Relaxed structures: KAgCdSe2

In KAgCdSe2, one Ag atom in 6 (site 2 of 2) was replaced by Li, Cu or Pb. All runs used one cell of 30 atoms, in which the atoms and the lattice relaxed.

KAgCdSe2 (P-1), relaxed in PBEsol:
{"group": "P-1", "cell": {"a": 5.662, "b": 7.045, "c": 7.282, "alpha": 74.65, "beta": 89.96, "gamma": 89.84}, "sites": [["Ag", "1f", 0.5, 0, 0.5], ["Ag", "1h", 0.5, 0.5, 0.5], ["Cd", "2i", 0.0042, 0.2499, 0.5002], ["K", "2i", 0.2917, 0.2501, 0.9995], ["Se", "2i", 0.196, 0.9313, 0.7457], ["Se", "2i", 0.196, 0.5677, 0.2544]]}

Li substituting for Ag (site 2 of 2) in KAgCdSe2 (P-1), 1 in 6, relaxed in PBEsol:
{"group": "P-1", "cell": {"a": 9.024, "b": 9.283, "c": 10.32, "alpha": 85.52, "beta": 88.73, "gamma": 76.83}, "sites": [["Ag", "1d", 0.5, 0, 0], ["Ag", "2i", 0.1365, 0.6823, 0.318], ["Ag", "2i", 0.1601, 0.1708, 0.8259], ["Cd", "2i", 0.1661, 0.9149, 0.0843], ["Cd", "2i", 0.1672, 0.4181, 0.582], ["Cd", "2i", 0.4965, 0.2469, 0.7539], ["K", "2i", 0.0969, 0.8417, 0.6555], ["K", "2i", 0.2381, 0.4894, 0.0029], ["K", "2i", 0.427, 0.1781, 0.3144], ["Li", "1h", 0.5, 0.5, 0.5], ["Se", "2i", 0.0349, 0.2051, 0.0371], ["Se", "2i", 0.1029, 0.4277, 0.3278], ["Se", "2i", 0.2344, 0.9042, 0.3399], ["Se", "2i", 0.3038, 0.1244, 0.6244], ["Se", "2i", 0.3673, 0.5338, 0.6991], ["Se", "2i", 0.4332, 0.7608, 0.9927]]}

Cu substituting for Ag (site 2 of 2) in KAgCdSe2 (P-1), 1 in 6, relaxed in PBEsol:
{"group": "P-1", "cell": {"a": 9.037, "b": 9.205, "c": 10.319, "alpha": 84.79, "beta": 86.39, "gamma": 77.5}, "sites": [["Ag", "1d", 0.5, 0, 0], ["Ag", "2i", 0.1356, 0.6793, 0.322], ["Ag", "2i", 0.1523, 0.1774, 0.8221], ["Cd", "2i", 0.1667, 0.9177, 0.083], ["Cd", "2i", 0.1774, 0.4232, 0.5708], ["Cd", "2i", 0.491, 0.7465, 0.2596], ["Cu", "1h", 0.5, 0.5, 0.5], ["K", "2i", 0.105, 0.8489, 0.6526], ["K", "2i", 0.2354, 0.4864, 0.0037], ["K", "2i", 0.4229, 0.1803, 0.3136], ["Se", "2i", 0.0277, 0.2064, 0.0381], ["Se", "2i", 0.0922, 0.4257, 0.3258], ["Se", "2i", 0.2222, 0.9109, 0.3388], ["Se", "2i", 0.3127, 0.1307, 0.6246], ["Se", "2i", 0.3743, 0.5438, 0.6905], ["Se", "2i", 0.4373, 0.7552, 0.0034]]}
